Relaxed structures: Zr8Sn

Films of Zr8Sn with (110) faces were cut to different thicknesses. Each has the bulk's composition, and bare surfaces. Indices refer to the conventional cell of the ordered crystal (I4/mmm). On the cubic axes of the simpler crystal in which Zr and Sn aren't told apart, (110) is of the type {100}. The in-plane lattice was held at the bulk's, and all atoms relaxed.

Zr8Sn (I4/mmm), relaxed in PBEsol:
{"group": "I4/mmm", "cell": {"a": 9.628, "c": 4.268}, "sites": [["Sn", "2a", 0, 0, 0], ["Zr", "8h", 0.1649, 0.1649, 0.5], ["Zr", "8i", 0, 0.332, 0]]}

The (110) surface of Zr8Sn (I4/mmm), 6.8 Å film, relaxed in r2SCAN:
9
Lattice="4.356 0 0 -2.178 6.8817 0 0 0 17.5178" pbc="T T F"
Zr 0 0 6.584
Zr 2.178 2.272 6.636
Zr 0 4.61 6.636
Sn 2.178 0 8.759
Zr 0 2.217 8.759
Zr 2.178 4.665 8.759
Zr 0 0 10.934
Zr 2.178 2.272 10.882
Zr 0 4.61 10.882

The (110) surface of Zr8Sn (I4/mmm), 6.8 Å film, relaxed in PBEsol:
9
Lattice="4.268 0 0 -2.134 6.808 0 0 0 17.5178" pbc="T T F"
Zr 0 0 6.61
Zr 2.134 2.249 6.647
Zr 0 4.559 6.647
Sn 2.134 0 8.759
Zr 0 2.198 8.759
Zr 2.134 4.61 8.759
Zr 0 0 10.908
Zr 2.134 2.249 10.871
Zr 0 4.559 10.871

The (110) surface of Zr8Sn (I4/mmm), 13.6 Å film, relaxed in r2SCAN:
18
Lattice="4.356 0 0 -2.178 6.8817 0 0 0 24.3238" pbc="T T F"
Zr 0 0 6.533
Zr 2.178 2.286 6.562
Zr 0 4.596 6.562
Sn 2.178 0 8.713
Zr 0 2.241 8.689
Zr 2.178 4.64 8.689
Zr 0 0 11.005
Zr 2.178 2.298 10.992
Zr 0 4.584 10.992
Zr 2.178 0 13.318
Zr 0 2.298 13.331
Zr 2.178 4.584 13.331
Sn 0 0 15.611
Zr 2.178 2.241 15.634
Zr 0 4.64 15.634
Zr 2.178 0 17.791
Zr 0 2.286 17.762
Zr 2.178 4.596 17.762

The (110) surface of Zr8Sn (I4/mmm), 13.6 Å film, relaxed in PBEsol:
18
Lattice="4.268 0 0 -2.134 6.808 0 0 0 24.3238" pbc="T T F"
Zr 0 0 6.586
Zr 2.134 2.266 6.615
Zr 0 4.542 6.615
Sn 2.134 0 8.747
Zr 0 2.214 8.734
Zr 2.134 4.594 8.734
Zr 0 0 11.009
Zr 2.134 2.265 11.009
Zr 0 4.543 11.009
Zr 2.134 0 13.315
Zr 0 2.265 13.315
Zr 2.134 4.543 13.315
Sn 0 0 15.577
Zr 2.134 2.214 15.589
Zr 0 4.594 15.589
Zr 2.134 0 17.737
Zr 0 2.266 17.709
Zr 2.134 4.542 17.709

The (110) surface of Zr8Sn (I4/mmm), 20.4 Å film, relaxed in r2SCAN:
27
Lattice="4.356 0 0 -2.178 6.8817 0 0 0 31.1298" pbc="T T F"
Zr 0 0 6.487
Zr 2.178 2.283 6.518
Zr 0 4.598 6.518
Zr 0 2.242 8.643
Zr 2.178 4.639 8.643
Sn 2.178 0 8.669
Zr 0 0 10.968
Zr 2.178 2.291 10.962
Zr 0 4.591 10.962
Zr 2.178 0 13.299
Zr 0 2.293 13.289
Zr 2.178 4.589 13.289
Sn 0 0 15.565
Zr 2.178 2.272 15.565
Zr 0 4.61 15.565
Zr 2.178 0 17.83
Zr 0 2.293 17.841
Zr 2.178 4.589 17.841
Zr 0 0 20.162
Zr 2.178 2.291 20.168
Zr 0 4.591 20.168
Sn 2.178 0 22.461
Zr 0 2.242 22.487
Zr 2.178 4.639 22.487
Zr 0 0 24.643
Zr 2.178 2.283 24.612
Zr 0 4.598 24.612

The (110) surface of Zr8Sn (I4/mmm), 20.4 Å film, relaxed in PBEsol:
27
Lattice="4.268 0 0 -2.134 6.808 0 0 0 31.1298" pbc="T T F"
Zr 0 0 6.581
Zr 2.134 2.262 6.611
Zr 0 4.547 6.611
Sn 2.134 0 8.744
Zr 0 2.215 8.727
Zr 2.134 4.593 8.727
Zr 0 0 11.013
Zr 2.134 2.257 11.012
Zr 0 4.551 11.012
Zr 2.134 0 13.329
Zr 0 2.267 13.312
Zr 2.134 4.541 13.312
Sn 0 0 15.565
Zr 2.134 2.244 15.565
Zr 0 4.564 15.565
Zr 2.134 0 17.801
Zr 0 2.267 17.818
Zr 2.134 4.541 17.818
Zr 0 0 20.116
Zr 2.134 2.257 20.118
Zr 0 4.551 20.118
Sn 2.134 0 22.385
Zr 0 2.215 22.403
Zr 2.134 4.593 22.403
Zr 0 0 24.549
Zr 2.134 2.262 24.519
Zr 0 4.547 24.519
